Relaxed structures: Mo

Films of Mo with (001) faces were cut to different thicknesses. Each has the bulk's composition, and bare surfaces. The in-plane lattice was held at the bulk's, and all atoms relaxed.

The (001) surface of Mo (Im-3m), 11.0 Å film, relaxed in PBEsol (Quantum ESPRESSO):
7
Lattice="3.1304 0 0 0 3.1304 0 0 0 22.3913" pbc="T T F"
Mo 1.565 1.565 6.658
Mo 0 0 8.04
Mo 1.565 1.565 9.632
Mo 0 0 11.196
Mo 1.565 1.565 12.76
Mo 0 0 14.352
Mo 1.565 1.565 15.733
